Relaxed structures: CrFeAs2

Biaxial strain was applied to CrFeAs2 in the (0001) plane. Positive strain is tensile. The atoms and the rest of the lattice relaxed, so that the only stress is the imposed one.

CrFeAs2 (P-3m1), spin-polarized, unstable to distortion according to a learned potential, relaxed in PBE (GPAW):
{"group": "P-3m1", "cell": {"a": 3.643, "c": 5.234}, "sites": [["As", "2d", "1/3", "2/3", 0.7271], ["Cr", "1a", 0, 0, 0], ["Fe", "1b", 0, 0, 0.5]]}

CrFeAs2 (P-3m1), +0.5% biaxial strain in the (0001) plane, spin-polarized, relaxed in PBE (GPAW):
{"group": "P-3m1", "cell": {"a": 3.661, "c": 5.213}, "sites": [["As", "2d", "1/3", "2/3", 0.727], ["Cr", "1a", 0, 0, 0], ["Fe", "1b", 0, 0, 0.5]]}

CrFeAs2 (P-3m1), +1% biaxial strain in the (0001) plane, spin-polarized, relaxed in PBE (GPAW):
{"group": "P-3m1", "cell": {"a": 3.679, "c": 5.193}, "sites": [["As", "2d", "1/3", "2/3", 0.7267], ["Cr", "1a", 0, 0, 0], ["Fe", "1b", 0, 0, 0.5]]}

CrFeAs2 (P-3m1), +1.5% biaxial strain in the (0001) plane, spin-polarized, relaxed in PBE (GPAW):
{"group": "P-3m1", "cell": {"a": 3.697, "c": 5.173}, "sites": [["As", "2d", "1/3", "2/3", 0.7265], ["Cr", "1a", 0, 0, 0], ["Fe", "1b", 0, 0, 0.5]]}

CrFeAs2 (P-3m1), +1.5% biaxial strain in the (0001) plane, other dimensions held, spin-polarized, relaxed in PBE (GPAW):
{"group": "P-3m1", "cell": {"a": 3.697, "c": 5.235}, "sites": [["As", "2d", "1/3", "2/3", 0.726], ["Cr", "1a", 0, 0, 0], ["Fe", "1b", 0, 0, 0.5]]}
